Relaxed structures: Pt3Ni2CuAl6

Biaxial strain was applied to Pt3Ni2CuAl6 in the (001) plane. Positive strain is tensile. Indices refer to the conventional cell of the ordered crystal (Cmmm). On the tetragonal axes of the simpler crystal in which Ni and Cu aren't told apart, (001) is of the type {001}. The atoms and the rest of the lattice relaxed, so that the only stress is the imposed one.

Pt3Ni2CuAl6 (Cmmm), -0.75% biaxial strain in the (001) plane, relaxed in r2SCAN (VASP):
{"group": "Cmmm", "cell": {"a": 5.742, "b": 17.342, "c": 3.217}, "sites": [["Al", "4f", 0.25, 0.25, 0.5], ["Al", "8q", 0.2437, 0.0859, 0.5], ["Cu", "2b", 0, 0.5, 0], ["Ni", "4i", 0, 0.1681, 0], ["Pt", "2a", 0, 0, 0], ["Pt", "4i", 0, 0.3332, 0]]}

Pt3Ni2CuAl6 (Cmmm), -0.75% biaxial strain in the (001) plane, relaxed in PBEsol (VASP):
{"group": "Cmmm", "cell": {"a": 5.74, "b": 17.326, "c": 3.211}, "sites": [["Al", "4f", 0.25, 0.25, 0.5], ["Al", "8q", 0.2437, 0.0859, 0.5], ["Cu", "2b", 0, 0.5, 0], ["Ni", "4i", 0, 0.1682, 0], ["Pt", "2a", 0, 0, 0], ["Pt", "4i", 0, 0.3333, 0]]}

Pt3Ni2CuAl6 (Cmmm), -1.5% biaxial strain in the (001) plane, relaxed in r2SCAN (VASP):
{"group": "Cmmm", "cell": {"a": 5.698, "b": 17.211, "c": 3.263}, "sites": [["Al", "4f", 0.25, 0.25, 0.5], ["Al", "8q", 0.2442, 0.0858, 0.5], ["Cu", "2b", 0, 0.5, 0], ["Ni", "4i", 0, 0.1674, 0], ["Pt", "2a", 0, 0, 0], ["Pt", "4i", 0, 0.3331, 0]]}

Pt3Ni2CuAl6 (Cmmm), -1.5% biaxial strain in the (001) plane, relaxed in PBEsol (VASP):
{"group": "Cmmm", "cell": {"a": 5.697, "b": 17.195, "c": 3.257}, "sites": [["Al", "4f", 0.25, 0.25, 0.5], ["Al", "8q", 0.2441, 0.0858, 0.5], ["Cu", "2b", 0, 0.5, 0], ["Ni", "4i", 0, 0.1676, 0], ["Pt", "2a", 0, 0, 0], ["Pt", "4i", 0, 0.3331, 0]]}

Pt3Ni2CuAl6 (Cmmm), -2.25% biaxial strain in the (001) plane, relaxed in r2SCAN (VASP):
{"group": "Cmmm", "cell": {"a": 5.655, "b": 17.08, "c": 3.302}, "sites": [["Al", "4f", 0.25, 0.25, 0.5], ["Al", "8q", 0.2446, 0.0857, 0.5], ["Cu", "2b", 0, 0.5, 0], ["Ni", "4i", 0, 0.1669, 0], ["Pt", "2a", 0, 0, 0], ["Pt", "4i", 0, 0.3329, 0]]}

Pt3Ni2CuAl6 (Cmmm), -2.25% biaxial strain in the (001) plane, relaxed in PBEsol (VASP):
{"group": "Cmmm", "cell": {"a": 5.654, "b": 17.064, "c": 3.296}, "sites": [["Al", "4f", 0.25, 0.25, 0.5], ["Al", "8q", 0.2445, 0.0857, 0.5], ["Cu", "2b", 0, 0.5, 0], ["Ni", "4i", 0, 0.167, 0], ["Pt", "2a", 0, 0, 0], ["Pt", "4i", 0, 0.333, 0]]}

Pt3Ni2CuAl6 (Cmmm), -2.25% biaxial strain in the (001) plane, other dimensions held, relaxed in r2SCAN (VASP):
{"group": "Cmmm", "cell": {"a": 5.655, "b": 17.08, "c": 3.174}, "sites": [["Al", "4f", 0.25, 0.25, 0.5], ["Al", "8q", 0.2444, 0.0856, 0.5], ["Cu", "2b", 0, 0.5, 0], ["Ni", "4i", 0, 0.1678, 0], ["Pt", "2a", 0, 0, 0], ["Pt", "4i", 0, 0.3332, 0]]}

Pt3Ni2CuAl6 (Cmmm), -2.25% biaxial strain in the (001) plane, other dimensions held, relaxed in PBEsol (VASP):
{"group": "Cmmm", "cell": {"a": 5.654, "b": 17.064, "c": 3.169}, "sites": [["Al", "4f", 0.25, 0.25, 0.5], ["Al", "8q", 0.2443, 0.0856, 0.5], ["Cu", "2b", 0, 0.5, 0], ["Ni", "4i", 0, 0.1679, 0], ["Pt", "2a", 0, 0, 0], ["Pt", "4i", 0, 0.3332, 0]]}
